Relaxed structures: CuAsF4

In CuAsF4 at 12 GPa, every As atom was replaced by P or Bi. Each began in the structure of CuAsF4, and the atoms and the lattice relaxed at 12 GPa within its symmetry.

CuBiF4 (Cmmm), at 12 GPa, relaxed in PBEsol (GPAW):
{"group": "Cmmm", "cell": {"a": 6.215, "b": 6.718, "c": 3.857}, "sites": [["Bi", "2a", 0, 0, 0], ["Cu", "2c", 0, 0.5, 0.5], ["F", "4h", 0.1969, 0, 0.5], ["F", "4i", 0, 0.3232, 0]]}
